Relaxed structures: Pt2Se3Te

In Pt2Se3Te, one Te atom in 4 was replaced by Br, Sb or Bi. All runs used one cell of 24 atoms, in which the atoms and the lattice relaxed.

Pt2Se3Te (Pm), relaxed in r2SCAN+D3(BJ):
{"group": "Pm", "cell": {"a": 5.187, "b": 3.814, "c": 6.609, "beta": 90.18}, "sites": [["Pt", "1a", 0.0016, 0, 0.4958], ["Pt", "1b", 0.0062, 0.5, 0.0044], ["Se", "1a", 0.262, 0, 0.1682], ["Se", "1b", 0.2393, 0.5, 0.6664], ["Se", "1b", 0.7621, 0.5, 0.3308], ["Te", "1a", 0.7288, 0, 0.8345]]}

Pt2Se3Te (Pm), relaxed in rVV10:
{"group": "Pm", "cell": {"a": 5.215, "b": 3.907, "c": 6.76, "beta": 90.28}, "sites": [["Pt", "1a", 0.0014, 0, 0.4957], ["Pt", "1b", 0.0065, 0.5, 0.0044], ["Se", "1a", 0.2649, 0, 0.1688], ["Se", "1b", 0.2438, 0.5, 0.6662], ["Se", "1b", 0.7574, 0.5, 0.3307], ["Te", "1a", 0.726, 0, 0.8342]]}

Pt2Se3Te (Pm), relaxed in HSE06+D3(BJ):
{"group": "Pm", "cell": {"a": 4.826, "b": 3.795, "c": 6.564, "beta": 90.29}, "sites": [["Pt", "1a", 0.0014, 0, 0.4954], ["Pt", "1b", 0.0081, 0.5, 0.0048], ["Se", "1a", 0.2747, 0, 0.1693], ["Se", "1b", 0.2517, 0.5, 0.6658], ["Se", "1b", 0.748, 0.5, 0.3306], ["Te", "1a", 0.7161, 0, 0.8341]]}

Br substituting for Te in Pt2Se3Te (Pm), 1 in 4, relaxed in r2SCAN+D3(BJ):
24
Lattice="-5.2435 0 6.5751 5.2632 0 6.5922 -5.2533 7.5853 -0.0086" pbc="T T T"
Se -4.021 5.705 2.19
Pt -0.029 0 3.315
Pt -5.234 3.794 3.315
Pt 0.019 3.791 3.324
Se -1.257 1.907 4.429
Se -6.51 5.678 4.421
Se -1.23 5.698 4.385
Se 1.393 0 5.441
Se -3.901 0 5.458
Se -3.901 3.827 5.491
Se 1.352 3.759 5.499
Pt -5.221 1.896 6.546
Pt 0.078 1.905 6.543
Pt -5.176 5.68 6.534
Pt 0.033 5.689 6.555
Br -1.402 0 7.64
Te 3.818 0 7.674
Te -6.643 3.819 7.67
Te -1.389 3.766 7.678
Se -4.011 1.88 8.773
Se 1.297 1.904 8.79
Se -3.956 5.681 8.781
Pt 0.06 0 9.927
Se -1.22 1.888 10.969

Br substituting for Te in Pt2Se3Te (Pm), 1 in 4, relaxed in rVV10:
24
Lattice="-5.2446 0 6.7452 5.2485 0 6.7501 -5.2466 7.7684 -0.0024" pbc="T T T"
Se -3.982 5.831 2.259
Pt -0.02 0 3.399
Pt -5.234 3.883 3.402
Pt 0.013 3.886 3.405
Se -1.288 1.954 4.533
Se -6.535 5.814 4.53
Se -1.263 5.836 4.501
Se -3.868 0 5.599
Se 1.402 0 5.588
Se -3.875 3.912 5.627
Se 1.372 3.856 5.629
Pt -5.211 1.942 6.717
Pt 0.065 1.953 6.704
Pt -5.182 5.815 6.701
Pt 0.036 5.826 6.72
Br -1.466 0 7.827
Te 3.796 0 7.862
Te -6.666 3.908 7.864
Te -1.419 3.86 7.866
Se -3.98 1.937 9.006
Se 1.3 1.942 9.006
Se -3.946 5.827 9.004
Pt 0.039 0 10.177
Se -1.261 1.932 11.248

Br substituting for Te in Pt2Se3Te (Pm), 1 in 4, relaxed in HSE06+D3(BJ):
24
Lattice="-4.8464 0 6.5445 4.8745 0 6.5695 -4.8604 7.5527 -0.0125" pbc="T T T"
Se -3.651 5.677 2.181
Pt -0.02 0 3.304
Pt -4.841 3.78 3.3
Pt 0.02 3.773 3.313
Se -1.235 1.903 4.408
Se -6.096 5.65 4.395
Se -1.208 5.671 4.374
Se -3.531 0 5.432
Se 1.368 0 5.419
Se 1.321 3.745 5.466
Se -3.539 3.808 5.454
Pt -4.813 1.888 6.514
Pt 0.076 1.89 6.515
Pt -4.785 5.663 6.503
Pt 0.048 5.665 6.527
Br -1.343 0 7.593
Te -6.207 3.798 7.638
Te 3.48 0 7.652
Te -1.346 3.755 7.65
Se -3.637 1.876 8.738
Se -3.598 5.661 8.747
Se 1.262 1.892 8.759
Pt 0.047 0 9.884
Se -1.193 1.882 10.931

Sb substituting for Te in Pt2Se3Te (Pm), 1 in 4, relaxed in r2SCAN+D3(BJ):
24
Lattice="-5.1055 0 6.6125 5.1156 0 6.6217 -5.1106 7.6444 -0.0046" pbc="T T T"
Se -3.856 5.732 2.213
Pt 0.017 0 3.337
Pt -5.096 3.809 3.329
Se -1.223 1.919 4.415
Se -6.333 5.725 4.41
Se -1.212 5.742 4.44
Se 1.308 0 5.526
Se -3.724 3.78 5.475
Se 1.387 3.864 5.48
Se -3.684 0 5.599
Pt -5.054 1.91 6.596
Pt 0.01 1.91 6.576
Pt -5.101 5.735 6.572
Pt 0.057 5.735 6.601
Sb -1.44 0 7.679
Te 3.728 0 7.719
Te -6.498 3.821 7.698
Te -1.388 3.823 7.702
Se -3.851 1.912 8.83
Se 1.191 1.873 8.806
Se -3.919 5.771 8.801
Pt -5.091 3.836 9.946
Pt -0.006 0 9.958
Se -1.207 1.903 11.057

Sb substituting for Te in Pt2Se3Te (Pm), 1 in 4, relaxed in rVV10:
24
Lattice="-5.1729 0 6.7536 5.2023 0 6.7778 -5.1876 7.819 -0.0121" pbc="T T T"
Se -3.905 5.862 2.257
Pt 0.014 0 3.416
Pt -5.169 3.894 3.397
Se -1.25 1.967 4.524
Se -6.438 5.852 4.512
Se -1.241 5.874 4.536
Se 1.347 0 5.642
Se -3.762 3.86 5.582
Se 1.425 3.959 5.595
Se -3.732 0 5.709
Pt -5.124 1.953 6.734
Pt 0.028 1.953 6.727
Pt -5.16 5.866 6.714
Pt 0.064 5.866 6.746
Sb -1.447 0 7.854
Te 3.784 0 7.905
Te -6.589 3.911 7.865
Te -1.401 3.908 7.877
Se 1.242 1.916 9.005
Se -3.891 1.957 9.023
Se -3.946 5.903 8.993
Pt 0.01 0 10.179
Pt -5.154 3.925 10.163
Se -1.226 1.945 11.301

Sb substituting for Te in Pt2Se3Te (Pm), 1 in 4, relaxed in HSE06+D3(BJ):
24
Lattice="-4.8199 0 6.559 4.8361 0 6.5733 -4.828 7.5858 -0.0071" pbc="T T T"
Se -3.604 5.692 2.193
Pt 0.014 0 3.315
Pt -4.816 3.781 3.303
Pt 0.012 3.805 3.31
Se -1.204 1.903 4.387
Se -6.032 5.683 4.38
Se -1.201 5.696 4.402
Se -3.468 3.753 5.425
Se 1.36 3.833 5.432
Se -3.443 0 5.544
Se 1.298 0 5.471
Pt -4.774 1.896 6.539
Pt 0.036 1.9 6.522
Pt -4.792 5.686 6.515
Pt 0.054 5.69 6.546
Sb -1.391 0 7.619
Te -6.183 3.798 7.637
Te -1.355 3.787 7.644
Te 3.47 0 7.665
Se 1.181 1.864 8.748
Se -3.647 5.722 8.741
Se -3.595 1.894 8.759
Pt 0.006 0 9.891
Se -1.193 1.89 10.968

Bi substituting for Te in Pt2Se3Te (Pm), 1 in 4, relaxed in r2SCAN+D3(BJ):
24
Lattice="-5.1536 0 6.6124 5.1839 0 6.6363 -5.1688 7.6545 -0.012" pbc="T T T"
Se -3.925 5.732 2.214
Pt 0.012 0 3.343
Pt -5.144 3.802 3.325
Se -1.21 1.934 4.423
Se -6.379 5.72 4.411
Se -1.198 5.753 4.448
Se 1.311 0 5.531
Se -3.751 3.758 5.464
Se 1.418 3.897 5.476
Se -3.732 0 5.613
Pt -5.107 1.911 6.599
Pt 0.041 1.934 6.57
Pt -5.128 5.721 6.558
Pt 0.062 5.743 6.611
Bi -1.515 0 7.688
Te 3.784 0 7.738
Te -6.542 3.83 7.696
Te -1.373 3.825 7.708
Se -3.91 1.922 8.838
Se 1.206 1.867 8.806
Se -3.963 5.788 8.794
Pt -5.129 3.853 9.949
Pt 0.03 0 9.99
Se -1.183 1.902 11.072

Bi substituting for Te in Pt2Se3Te (Pm), 1 in 4, relaxed in rVV10:
24
Lattice="-5.197 0 6.7528 5.252 0 6.7962 -5.2245 7.8316 -0.0217" pbc="T T T"
Se -3.95 5.865 2.256
Pt 0.01 0 3.423
Pt -5.194 3.886 3.392
Se -1.234 1.985 4.533
Se -6.459 5.847 4.512
Se -1.225 5.889 4.547
Se 1.351 0 5.648
Se -3.767 3.839 5.57
Se 1.457 3.993 5.592
Se -3.755 0 5.722
Pt -5.152 1.955 6.737
Pt 0.061 1.978 6.721
Pt -5.163 5.854 6.699
Pt 0.073 5.876 6.758
Bi -1.526 0 7.863
Te 3.824 0 7.928
Te -6.606 3.921 7.865
Te -1.381 3.911 7.886
Se 1.258 1.909 9.006
Se -3.923 1.967 9.031
Se -3.967 5.923 8.984
Pt 0.047 0 10.212
Pt -5.167 3.945 10.167
Se -1.198 1.943 11.321

Bi substituting for Te in Pt2Se3Te (Pm), 1 in 4, relaxed in HSE06+D3(BJ):
24
Lattice="-4.8551 0 6.5615 4.8883 0 6.5889 -4.8717 7.5981 -0.0137" pbc="T T T"
Se -3.663 5.688 2.197
Pt 0.01 0 3.321
Pt -4.853 3.774 3.301
Se -1.191 1.916 4.397
Se -6.063 5.682 4.384
Se -1.193 5.708 4.41
Se -3.483 3.73 5.416
Se 1.388 3.868 5.43
Se -3.488 0 5.547
Se 1.304 0 5.478
Pt -4.818 1.899 6.544
Pt 0.072 1.925 6.518
Pt -4.8 5.673 6.504
Pt 0.054 5.699 6.557
Bi -1.443 0 7.635
Te -6.217 3.811 7.638
Te 3.508 0 7.685
Te -1.345 3.787 7.651
Se -3.675 5.738 8.739
Se -3.646 1.911 8.773
Se 1.197 1.861 8.753
Pt 0.041 0 9.928
Pt -4.837 3.824 9.876
Se -1.176 1.89 10.985
